Relaxed structures: SiP2

Films of SiP2 with (001) faces were cut to different thicknesses. Each has the bulk's composition, and bare surfaces. The in-plane lattice was held at the bulk's, and all atoms relaxed.

The (001) surface of SiP2 (Pa-3), 8.5 Å film, relaxed in PBEsol (Quantum ESPRESSO):
18
Lattice="5.6905 0 0 0 5.6905 0 0 0 19.9388" pbc="T T F"
P 5.082 2.176 6.337
P 3.454 5.021 6.337
Si 5.523 0.043 7.278
Si 3.012 2.888 7.278
P 2.23 0.593 7.635
P 0.615 3.438 7.635
P 5.045 0.638 9.391
P 3.491 3.483 9.391
Si 2.845 0 9.969
Si 0 2.845 9.969
P 2.199 2.207 10.548
P 0.646 5.052 10.548
P 5.075 2.252 12.304
P 3.461 5.098 12.304
Si 2.678 2.802 12.66
Si 0.167 5.647 12.66
P 2.236 0.67 13.602
P 0.609 3.515 13.602

The (001) surface of SiP2 (Pa-3), 11.4 Å film, relaxed in PBEsol (Quantum ESPRESSO):
24
Lattice="5.6905 0 0 0 5.6905 0 0 0 22.7843" pbc="T T F"
P 5.075 2.158 6.352
P 3.46 5.003 6.352
Si 5.522 0.031 7.3
Si 3.014 2.877 7.3
P 2.22 0.593 7.618
P 0.625 3.438 7.618
P 5.048 0.642 9.411
P 3.488 3.487 9.411
Si 2.802 0.035 9.926
Si 0.043 2.88 9.926
P 2.225 2.232 10.63
P 0.62 5.077 10.63
P 5.07 2.232 12.154
P 3.466 5.077 12.154
Si 5.647 0.035 12.858
Si 2.889 2.88 12.858
P 2.203 0.642 13.373
P 0.643 3.487 13.373
P 5.065 0.593 15.166
P 3.47 3.438 15.166
Si 2.677 0.031 15.484
Si 0.168 2.877 15.484
P 2.23 2.158 16.432
P 0.615 5.003 16.432
